Relaxed structures: CaRuO3

In CaRuO3, a fraction x of the Ca atoms was replaced by Ba. Every composition used one cell of 20 atoms with 4 of these sites, and the atoms and the lattice relaxed.

CaRuO3 (Pnma), relaxed in PBEsol (VASP):
{"group": "Pnma", "cell": {"a": 5.534, "b": 7.605, "c": 5.269}, "sites": [["Ca", "4c", 0.061, 0.25, 0.4821], ["O", "4c", 0.0289, 0.75, 0.0987], ["O", "8d", 0.2018, 0.55, 0.6959], ["Ru", "4a", 0, 0, 0]]}

BaRuO3 (Imma), spin-polarized, relaxed in PBEsol (VASP):
{"group": "Imma", "cell": {"a": 5.629, "b": 7.946, "c": 5.627}, "sites": [["Ba", "4e", 0, 0.25, 0.5], ["O", "4e", 0, 0.25, 0.9979], ["O", "8g", 0.25, 0.0011, 0.25], ["Ru", "4a", 0, 0, 0]]}
